Relaxed structures: SrCa2N2

Films of SrCa2N2 with (11-20) faces were cut to different thicknesses. Each has the bulk's composition, and bare surfaces. Indices refer to the conventional cell of the ordered crystal (P-3m1). The in-plane lattice was held at the bulk's, and all atoms relaxed.

SrCa2N2 (P-3m1), relaxed in HSE06:
{"group": "P-3m1", "cell": {"a": 3.965, "c": 6.787}, "sites": [["Ca", "2d", "1/3", "2/3", 0.3502], ["N", "2d", "1/3", "2/3", 0.7447], ["Sr", "1a", 0, 0, 0]]}

SrCa2N2 (P-3m1), relaxed in r2SCAN+rVV10:
{"group": "P-3m1", "cell": {"a": 3.966, "c": 6.694}, "sites": [["Ca", "2d", "1/3", "2/3", 0.3516], ["N", "2d", "1/3", "2/3", 0.7445], ["Sr", "1a", 0, 0, 0]]}

The (11-20) surface of SrCa2N2 (P-3m1), 5.9 Å film, relaxed in HSE06:
15
Lattice="6.7876 0 0 0 6.8669 0 0 0 16.9361" pbc="T T F"
Ca 4.37 1.072 6.359
Ca 2.417 5.795 6.359
N 1.983 1.115 6.622
N 4.804 5.752 6.622
Sr 0 3.433 6.746
Sr 0 0 8.468
Ca 2.56 2.245 8.468
N 5.252 2.327 8.468
N 1.536 4.54 8.468
Ca 4.227 4.622 8.468
Sr 0 3.433 10.19
N 1.983 1.115 10.314
N 4.804 5.752 10.314
Ca 4.37 1.072 10.577
Ca 2.417 5.795 10.577

The (11-20) surface of SrCa2N2 (P-3m1), 5.9 Å film, relaxed in PBEsol:
15
Lattice="6.7318 0 0 0 6.8175 0 0 0 16.9361" pbc="T T F"
Ca 4.336 1.079 6.353
Ca 2.396 5.738 6.353
N 1.968 1.093 6.643
N 4.764 5.724 6.643
Sr 0 3.409 6.756
Sr 0 0 8.468
Ca 2.558 2.226 8.468
N 5.216 2.31 8.468
N 1.516 4.508 8.468
Ca 4.173 4.592 8.468
Sr 0 3.409 10.181
N 1.968 1.093 10.293
N 4.764 5.724 10.293
Ca 4.336 1.079 10.583
Ca 2.396 5.738 10.583

The (11-20) surface of SrCa2N2 (P-3m1), 5.9 Å film, relaxed in r2SCAN:
15
Lattice="6.7475 0 0 0 6.8817 0 0 0 16.9361" pbc="T T F"
Ca 4.351 1.078 6.341
Ca 2.397 5.803 6.341
N 1.965 1.113 6.628
N 4.782 5.769 6.628
Sr 0 3.441 6.74
Sr 0 0 8.468
Ca 2.568 2.25 8.468
N 5.209 2.327 8.468
N 1.539 4.555 8.468
Ca 4.18 4.631 8.468
Sr 0 3.441 10.196
N 1.965 1.113 10.308
N 4.782 5.769 10.308
Ca 4.351 1.078 10.595
Ca 2.397 5.803 10.595

The (11-20) surface of SrCa2N2 (P-3m1), 5.9 Å film, relaxed in r2SCAN+rVV10:
15
Lattice="6.6947 0 0 0 6.8697 0 0 0 16.9361" pbc="T T F"
Ca 4.326 1.077 6.333
Ca 2.369 5.793 6.333
N 1.94 1.115 6.628
N 4.755 5.754 6.628
Sr 0 3.435 6.741
Sr 0 0 8.468
Ca 2.556 2.243 8.468
N 5.163 2.318 8.468
N 1.532 4.552 8.468
Ca 4.139 4.627 8.468
Sr 0 3.435 10.195
N 1.94 1.115 10.308
N 4.755 5.754 10.308
Ca 4.326 1.077 10.603
Ca 2.369 5.793 10.603

The (11-20) surface of SrCa2N2 (P-3m1), 7.9 Å film, relaxed in HSE06:
20
Lattice="6.7876 0 0 0 6.8669 0 0 0 18.9041" pbc="T T F"
Ca 4.206 1.183 6.442
Ca 2.581 5.683 6.442
Sr 0 3.433 6.738
N 1.912 1.061 6.806
N 4.876 5.806 6.806
Sr 0 0 8.114
N 5.139 2.306 8.254
N 1.649 4.561 8.254
Ca 2.302 2.331 8.645
Ca 4.486 4.536 8.645
Ca 4.486 1.103 10.259
Ca 2.302 5.764 10.259
N 1.649 1.128 10.65
N 5.139 5.739 10.65
Sr 0 3.433 10.791
N 4.876 2.373 12.098
N 1.912 4.494 12.098
Sr 0 0 12.166
Ca 2.581 2.25 12.462
Ca 4.206 4.617 12.462

The (11-20) surface of SrCa2N2 (P-3m1), 7.9 Å film, relaxed in PBEsol:
20
Lattice="6.7318 0 0 0 6.8175 0 0 0 18.9041" pbc="T T F"
Ca 4.178 1.183 6.449
Ca 2.554 5.634 6.449
Sr 0 3.409 6.741
N 1.902 1.05 6.843
N 4.829 5.768 6.843
Sr 0 0 8.144
N 5.11 2.286 8.26
N 1.622 4.531 8.26
Ca 2.29 2.321 8.661
Ca 4.441 4.497 8.661
Ca 4.441 1.088 10.243
Ca 2.29 5.729 10.243
N 1.622 1.122 10.644
N 5.11 5.695 10.644
Sr 0 3.409 10.76
N 4.829 2.359 12.061
N 1.902 4.459 12.061
Sr 0 0 12.163
Ca 2.554 2.225 12.455
Ca 4.178 4.592 12.455

The (11-20) surface of SrCa2N2 (P-3m1), 7.9 Å film, relaxed in r2SCAN:
20
Lattice="6.7475 0 0 0 6.8817 0 0 0 18.9041" pbc="T T F"
Ca 4.195 1.181 6.416
Ca 2.552 5.7 6.416
Sr 0 3.441 6.73
N 1.896 1.069 6.798
N 4.851 5.813 6.798
Sr 0 0 8.145
N 5.088 2.307 8.261
N 1.659 4.575 8.261
Ca 2.32 2.334 8.63
Ca 4.427 4.548 8.63
Ca 4.427 1.107 10.275
Ca 2.32 5.775 10.275
N 1.659 1.134 10.643
N 5.088 5.747 10.643
Sr 0 3.441 10.759
N 4.851 2.372 12.106
N 1.896 4.51 12.106
Sr 0 0 12.174
Ca 2.552 2.259 12.489
Ca 4.195 4.622 12.489

The (11-20) surface of SrCa2N2 (P-3m1), 7.9 Å film, relaxed in r2SCAN+rVV10:
20
Lattice="6.6947 0 0 0 6.8697 0 0 0 18.9041" pbc="T T F"
Ca 4.173 1.178 6.407
Ca 2.522 5.692 6.407
Sr 0 3.435 6.729
N 1.874 1.073 6.793
N 4.82 5.796 6.793
Sr 0 0 8.167
N 5.043 2.3 8.269
N 1.651 4.57 8.269
Ca 2.313 2.328 8.624
Ca 4.382 4.542 8.624
Ca 4.382 1.107 10.28
Ca 2.313 5.763 10.28
N 1.651 1.135 10.635
N 5.043 5.734 10.635
Sr 0 3.435 10.738
N 4.82 2.362 12.111
N 1.874 4.508 12.111
Sr 0 0 12.175
Ca 2.522 2.257 12.497
Ca 4.173 4.612 12.497

The (11-20) surface of SrCa2N2 (P-3m1), 9.8 Å film, relaxed in HSE06:
25
Lattice="6.7876 0 0 0 6.8669 0 0 0 20.8721" pbc="T T F"
Ca 4.267 1.151 6.355
Ca 2.521 5.716 6.355
N 1.928 1.053 6.677
N 4.859 5.814 6.677
Sr 0 3.433 6.769
Sr 0 0 8.125
N 5.146 2.306 8.335
N 1.642 4.561 8.335
Ca 2.485 2.252 8.52
Ca 4.302 4.614 8.52
Ca 4.617 1.036 10.436
N 1.768 1.21 10.436
Sr 0 3.433 10.436
N 5.02 5.657 10.436
Ca 2.171 5.83 10.436
Ca 2.485 2.252 12.352
Ca 4.302 4.614 12.352
N 5.146 2.306 12.537
N 1.642 4.561 12.537
Sr 0 0 12.747
Sr 0 3.433 14.103
N 1.928 1.053 14.195
N 4.859 5.814 14.195
Ca 4.267 1.151 14.518
Ca 2.521 5.716 14.518

The (11-20) surface of SrCa2N2 (P-3m1), 9.8 Å film, relaxed in PBEsol:
25
Lattice="6.7318 0 0 0 6.8175 0 0 0 20.8721" pbc="T T F"
Ca 4.233 1.157 6.372
Ca 2.499 5.661 6.372
N 1.918 1.038 6.72
N 4.814 5.78 6.72
Sr 0 3.409 6.795
Sr 0 0 8.149
N 5.104 2.288 8.355
N 1.628 4.529 8.355
Ca 2.476 2.233 8.549
Ca 4.256 4.584 8.549
Ca 4.612 1.025 10.436
N 1.691 1.202 10.436
Sr 0 3.409 10.436
N 5.041 5.616 10.436
Ca 2.119 5.792 10.436
Ca 2.476 2.233 12.323
Ca 4.256 4.584 12.323
N 5.104 2.288 12.517
N 1.628 4.529 12.517
Sr 0 0 12.723
Sr 0 3.409 14.077
N 1.918 1.038 14.152
N 4.814 5.78 14.152
Ca 4.233 1.157 14.5
Ca 2.499 5.661 14.5

The (11-20) surface of SrCa2N2 (P-3m1), 9.8 Å film, relaxed in r2SCAN:
25
Lattice="6.7475 0 0 0 6.8817 0 0 0 20.8721" pbc="T T F"
Ca 4.252 1.152 6.335
Ca 2.496 5.729 6.335
N 1.914 1.06 6.675
N 4.833 5.822 6.675
Sr 0 3.441 6.751
Sr 0 0 8.149
N 5.111 2.306 8.336
N 1.636 4.576 8.336
Ca 2.483 2.262 8.512
Ca 4.264 4.62 8.512
Ca 4.564 1.049 10.436
N 1.777 1.205 10.436
Sr 0 3.441 10.436
N 4.97 5.676 10.436
Ca 2.184 5.833 10.436
Ca 2.483 2.262 12.36
Ca 4.264 4.62 12.36
N 5.111 2.306 12.536
N 1.636 4.576 12.536
Sr 0 0 12.723
Sr 0 3.441 14.121
N 1.914 1.06 14.197
N 4.833 5.822 14.197
Ca 4.252 1.152 14.537
Ca 2.496 5.729 14.537

The (11-20) surface of SrCa2N2 (P-3m1), 9.8 Å film, relaxed in r2SCAN+rVV10:
25
Lattice="6.6947 0 0 0 6.8697 0 0 0 20.8721" pbc="T T F"
Ca 4.228 1.149 6.332
Ca 2.466 5.72 6.332
N 1.893 1.065 6.676
N 4.802 5.804 6.676
Sr 0 3.435 6.752
Sr 0 0 8.173
N 5.069 2.299 8.344
N 1.626 4.57 8.344
Ca 2.467 2.258 8.515
Ca 4.228 4.612 8.515
Ca 4.524 1.052 10.436
N 1.755 1.199 10.436
Sr 0 3.435 10.436
N 4.94 5.67 10.436
Ca 2.171 5.818 10.436
Ca 2.467 2.258 12.358
Ca 4.228 4.612 12.358
N 5.069 2.299 12.528
N 1.626 4.57 12.528
Sr 0 0 12.699
Sr 0 3.435 14.12
N 1.893 1.065 14.196
N 4.802 5.804 14.196
Ca 4.228 1.149 14.54
Ca 2.466 5.72 14.54

The (11-20) surface of SrCa2N2 (P-3m1), 11.8 Å film, relaxed in HSE06:
30
Lattice="6.7876 0 0 0 6.8669 0 0 0 22.8401" pbc="T T F"
Ca 4.246 1.163 6.395
Ca 2.542 5.704 6.395
N 1.914 1.05 6.731
Sr 0 3.433 6.747
N 4.873 5.817 6.731
Sr 0 0 8.153
N 5.129 2.318 8.294
N 1.659 4.549 8.294
Ca 2.4 2.285 8.556
Ca 4.388 4.582 8.556
Ca 4.446 1.11 10.362
Ca 2.341 5.757 10.362
N 1.752 1.166 10.549
N 5.035 5.701 10.549
Sr 0 3.433 10.558
Sr 0 0 12.282
N 5.035 2.267 12.291
N 1.752 4.6 12.291
Ca 2.341 2.324 12.478
Ca 4.446 4.543 12.478
Ca 4.388 1.149 14.284
Ca 2.4 5.718 14.284
N 1.659 1.116 14.546
N 5.129 5.751 14.546
Sr 0 3.433 14.688
Sr 0 0 16.093
N 4.873 2.383 16.109
N 1.914 4.484 16.109
Ca 2.542 2.271 16.445
Ca 4.246 4.596 16.445

The (11-20) surface of SrCa2N2 (P-3m1), 11.8 Å film, relaxed in PBEsol:
30
Lattice="6.7318 0 0 0 6.8175 0 0 0 22.8401" pbc="T T F"
Ca 4.214 1.165 6.417
Ca 2.517 5.652 6.417
N 1.902 1.037 6.779
Sr 0 3.409 6.77
N 4.83 5.781 6.779
Sr 0 0 8.187
N 5.095 2.298 8.314
N 1.637 4.52 8.314
Ca 2.388 2.272 8.585
Ca 4.343 4.545 8.585
Ca 4.404 1.101 10.365
Ca 2.327 5.716 10.365
N 1.73 1.157 10.562
Sr 0 3.409 10.563
N 5.001 5.66 10.562
Sr 0 0 12.277
N 5.001 2.252 12.278
N 1.73 4.566 12.278
Ca 2.327 2.307 12.475
Ca 4.404 4.51 12.475
Ca 4.343 1.136 14.256
Ca 2.388 5.681 14.256
N 1.637 1.111 14.527
N 5.095 5.706 14.527
Sr 0 3.409 14.653
Sr 0 0 16.07
N 4.83 2.372 16.061
N 1.902 4.445 16.061
Ca 2.517 2.244 16.423
Ca 4.214 4.574 16.423

The (11-20) surface of SrCa2N2 (P-3m1), 11.8 Å film, relaxed in r2SCAN:
30
Lattice="6.7475 0 0 0 6.8817 0 0 0 22.8401" pbc="T T F"
Ca 4.232 1.163 6.37
Ca 2.516 5.718 6.37
N 1.901 1.058 6.724
Sr 0 3.441 6.731
N 4.847 5.824 6.724
Sr 0 0 8.172
N 5.09 2.317 8.294
N 1.658 4.564 8.294
Ca 2.408 2.291 8.545
Ca 4.34 4.591 8.545
Ca 4.411 1.113 10.365
Ca 2.337 5.768 10.365
N 1.746 1.168 10.541
Sr 0 3.441 10.542
N 5.002 5.714 10.541
Sr 0 0 12.298
N 5.002 2.273 12.3
N 1.746 4.609 12.3
Ca 2.337 2.327 12.475
Ca 4.411 4.554 12.475
Ca 4.34 1.15 14.295
Ca 2.408 5.731 14.295
N 1.658 1.124 14.546
N 5.09 5.758 14.546
Sr 0 3.441 14.668
Sr 0 0 16.109
N 4.847 2.383 16.116
N 1.901 4.499 16.116
Ca 2.516 2.278 16.47
Ca 4.232 4.604 16.47

The (11-20) surface of SrCa2N2 (P-3m1), 11.8 Å film, relaxed in r2SCAN+rVV10:
30
Lattice="6.6947 0 0 0 6.8697 0 0 0 22.8401" pbc="T T F"
Ca 4.21 1.16 6.366
Ca 2.485 5.71 6.366
N 1.88 1.063 6.724
Sr 0 3.435 6.732
N 4.815 5.806 6.724
Sr 0 0 8.197
N 5.049 2.31 8.304
N 1.646 4.56 8.304
Ca 2.396 2.286 8.546
Ca 4.299 4.584 8.546
Ca 4.376 1.113 10.369
Ca 2.319 5.757 10.369
N 1.729 1.165 10.536
Sr 0 3.435 10.533
N 4.966 5.704 10.536
Sr 0 0 12.307
N 4.966 2.27 12.304
N 1.729 4.6 12.304
Ca 2.319 2.322 12.471
Ca 4.376 4.548 12.471
Ca 4.299 1.149 14.294
Ca 2.396 5.721 14.294
N 1.646 1.125 14.536
N 5.049 5.744 14.536
Sr 0 3.435 14.643
Sr 0 0 16.108
N 4.815 2.371 16.116
N 1.88 4.498 16.116
Ca 2.485 2.275 16.474
Ca 4.21 4.594 16.474
